Relaxed structures: SrSnO3

Biaxial strain was applied to SrSnO3 in the (001) plane. Positive strain is tensile. The atoms and the rest of the lattice relaxed, so that the only stress is the imposed one.

SrSnO3 (I4/mcm), unstable to distortion according to a learned potential, relaxed in N12 (VASP):
{"group": "I4/mcm", "cell": {"a": 5.652, "c": 8.205}, "sites": [["O", "4a", 0, 0, 0.25], ["O", "8h", 0.1942, 0.3058, 0.5], ["Sn", "4c", 0, 0, 0], ["Sr", "4b", 0, 0.5, 0.25]]}

SrSnO3 (I4/mcm), unstable to distortion according to a learned potential, relaxed in r2SCAN+D3(BJ) (VASP):
{"group": "I4/mcm", "cell": {"a": 5.663, "c": 8.213}, "sites": [["O", "4a", 0, 0, 0.25], ["O", "8h", 0.1978, 0.3022, 0.5], ["Sn", "4c", 0, 0, 0], ["Sr", "4b", 0, 0.5, 0.25]]}

SrSnO3 (I4/mcm), -3% biaxial strain in the (001) plane, relaxed in HSE06 (VASP):
{"group": "I4/mcm", "cell": {"a": 5.505, "c": 8.404}, "sites": [["O", "4a", 0, 0, 0.25], ["O", "8h", 0.1889, 0.3111, 0.5], ["Sn", "4c", 0, 0, 0], ["Sr", "4b", 0, 0.5, 0.25]]}

SrSnO3 (I4/mcm), -3% biaxial strain in the (001) plane, relaxed in PBEsol (VASP):
{"group": "I4/mcm", "cell": {"a": 5.499, "c": 8.439}, "sites": [["O", "4a", 0, 0, 0.25], ["O", "8h", 0.1839, 0.3161, 0.5], ["Sn", "4c", 0, 0, 0], ["Sr", "4b", 0, 0.5, 0.25]]}

SrSnO3 (I4/mcm), -3% biaxial strain in the (001) plane, relaxed in r2SCAN (VASP):
{"group": "I4/mcm", "cell": {"a": 5.515, "c": 8.425}, "sites": [["O", "4a", 0, 0, 0.25], ["O", "8h", 0.1883, 0.3117, 0.5], ["Sn", "4c", 0, 0, 0], ["Sr", "4b", 0, 0.5, 0.25]]}

SrSnO3 (I4/mcm), -3% biaxial strain in the (001) plane, relaxed in N12 (VASP):
{"group": "I4/mcm", "cell": {"a": 5.483, "c": 8.387}, "sites": [["O", "4a", 0, 0, 0.25], ["O", "8h", 0.1862, 0.3138, 0.5], ["Sn", "4c", 0, 0, 0], ["Sr", "4b", 0, 0.5, 0.25]]}

SrSnO3 (I4/mcm), -1.5% biaxial strain in the (001) plane, relaxed in HSE06 (VASP):
{"group": "I4/mcm", "cell": {"a": 5.59, "c": 8.306}, "sites": [["O", "4a", 0, 0, 0.25], ["O", "8h", 0.1938, 0.3062, 0.5], ["Sn", "4c", 0, 0, 0], ["Sr", "4b", 0, 0.5, 0.25]]}

SrSnO3 (I4/mcm), -1.5% biaxial strain in the (001) plane, relaxed in PBEsol (VASP):
{"group": "I4/mcm", "cell": {"a": 5.584, "c": 8.342}, "sites": [["O", "4a", 0, 0, 0.25], ["O", "8h", 0.1885, 0.3115, 0.5], ["Sn", "4c", 0, 0, 0], ["Sr", "4b", 0, 0.5, 0.25]]}

SrSnO3 (I4/mcm), -1.5% biaxial strain in the (001) plane, relaxed in r2SCAN (VASP):
{"group": "I4/mcm", "cell": {"a": 5.6, "c": 8.328}, "sites": [["O", "4a", 0, 0, 0.25], ["O", "8h", 0.1932, 0.3068, 0.5], ["Sn", "4c", 0, 0, 0], ["Sr", "4b", 0, 0.5, 0.25]]}

SrSnO3 (I4/mcm), -1.5% biaxial strain in the (001) plane, relaxed in N12 (VASP):
{"group": "I4/mcm", "cell": {"a": 5.568, "c": 8.291}, "sites": [["O", "4a", 0, 0, 0.25], ["O", "8h", 0.1904, 0.3096, 0.5], ["Sn", "4c", 0, 0, 0], ["Sr", "4b", 0, 0.5, 0.25]]}

SrSnO3 (I4/mcm), +1.5% biaxial strain in the (001) plane, relaxed in HSE06 (VASP):
{"group": "I4/mcm", "cell": {"a": 5.761, "c": 8.137}, "sites": [["O", "4a", 0, 0, 0.25], ["O", "8h", 0.2022, 0.2978, 0.5], ["Sn", "4c", 0, 0, 0], ["Sr", "4b", 0, 0.5, 0.25]]}

SrSnO3 (I4/mcm), +1.5% biaxial strain in the (001) plane, relaxed in PBEsol (VASP):
{"group": "I4/mcm", "cell": {"a": 5.755, "c": 8.176}, "sites": [["O", "4a", 0, 0, 0.25], ["O", "8h", 0.1965, 0.3035, 0.5], ["Sn", "4c", 0, 0, 0], ["Sr", "4b", 0, 0.5, 0.25]]}

SrSnO3 (I4/mcm), +1.5% biaxial strain in the (001) plane, relaxed in r2SCAN (VASP):
{"group": "I4/mcm", "cell": {"a": 5.771, "c": 8.163}, "sites": [["O", "4a", 0, 0, 0.25], ["O", "8h", 0.2019, 0.2981, 0.5], ["Sn", "4c", 0, 0, 0], ["Sr", "4b", 0, 0.5, 0.25]]}

SrSnO3 (I4/mcm), +1.5% biaxial strain in the (001) plane, relaxed in N12 (VASP):
{"group": "I4/mcm", "cell": {"a": 5.737, "c": 8.127}, "sites": [["O", "4a", 0, 0, 0.25], ["O", "8h", 0.1979, 0.3021, 0.5], ["Sn", "4c", 0, 0, 0], ["Sr", "4b", 0, 0.5, 0.25]]}

SrSnO3 (I4/mcm), +3% biaxial strain in the (001) plane, relaxed in HSE06 (VASP):
{"group": "I4/mcm", "cell": {"a": 5.846, "c": 8.066}, "sites": [["O", "4a", 0, 0, 0.25], ["O", "8h", 0.2057, 0.2943, 0.5], ["Sn", "4c", 0, 0, 0], ["Sr", "4b", 0, 0.5, 0.25]]}

SrSnO3 (I4/mcm), +3% biaxial strain in the (001) plane, relaxed in PBEsol (VASP):
{"group": "I4/mcm", "cell": {"a": 5.84, "c": 8.107}, "sites": [["O", "4a", 0, 0, 0.25], ["O", "8h", 0.1996, 0.3004, 0.5], ["Sn", "4c", 0, 0, 0], ["Sr", "4b", 0, 0.5, 0.25]]}

SrSnO3 (I4/mcm), +3% biaxial strain in the (001) plane, relaxed in r2SCAN (VASP):
{"group": "I4/mcm", "cell": {"a": 5.856, "c": 8.093}, "sites": [["O", "4a", 0, 0, 0.25], ["O", "8h", 0.2053, 0.2947, 0.5], ["Sn", "4c", 0, 0, 0], ["Sr", "4b", 0, 0.5, 0.25]]}

SrSnO3 (I4/mcm), +3% biaxial strain in the (001) plane, relaxed in N12 (VASP):
{"group": "I4/mcm", "cell": {"a": 5.822, "c": 8.059}, "sites": [["O", "4a", 0, 0, 0.25], ["O", "8h", 0.201, 0.299, 0.5], ["Sn", "4c", 0, 0, 0], ["Sr", "4b", 0, 0.5, 0.25]]}

SrSnO3 (I4/mcm), +3% biaxial strain in the (001) plane, relaxed in r2SCAN+D3(BJ) (VASP):
{"group": "I4/mcm", "cell": {"a": 5.833, "c": 8.062}, "sites": [["O", "4a", 0, 0, 0.25], ["O", "8h", 0.2062, 0.2938, 0.5], ["Sn", "4c", 0, 0, 0], ["Sr", "4b", 0, 0.5, 0.25]]}

SrSnO3 (I4/mcm), +3% biaxial strain in the (001) plane, other dimensions held, relaxed in HSE06 (VASP):
{"group": "I4/mcm", "cell": {"a": 5.846, "c": 8.216}, "sites": [["O", "4a", 0, 0, 0.25], ["O", "8h", 0.2041, 0.2959, 0.5], ["Sn", "4c", 0, 0, 0], ["Sr", "4b", 0, 0.5, 0.25]]}

SrSnO3 (I4/mcm), +3% biaxial strain in the (001) plane, other dimensions held, relaxed in PBEsol (VASP):
{"group": "I4/mcm", "cell": {"a": 5.84, "c": 8.254}, "sites": [["O", "4a", 0, 0, 0.25], ["O", "8h", 0.1981, 0.3019, 0.5], ["Sn", "4c", 0, 0, 0], ["Sr", "4b", 0, 0.5, 0.25]]}

SrSnO3 (I4/mcm), +3% biaxial strain in the (001) plane, other dimensions held, relaxed in r2SCAN (VASP):
{"group": "I4/mcm", "cell": {"a": 5.856, "c": 8.24}, "sites": [["O", "4a", 0, 0, 0.25], ["O", "8h", 0.2037, 0.2963, 0.5], ["Sn", "4c", 0, 0, 0], ["Sr", "4b", 0, 0.5, 0.25]]}

SrSnO3 (I4/mcm), +3% biaxial strain in the (001) plane, other dimensions held, relaxed in N12 (VASP):
{"group": "I4/mcm", "cell": {"a": 5.822, "c": 8.205}, "sites": [["O", "4a", 0, 0, 0.25], ["O", "8h", 0.1995, 0.3005, 0.5], ["Sn", "4c", 0, 0, 0], ["Sr", "4b", 0, 0.5, 0.25]]}
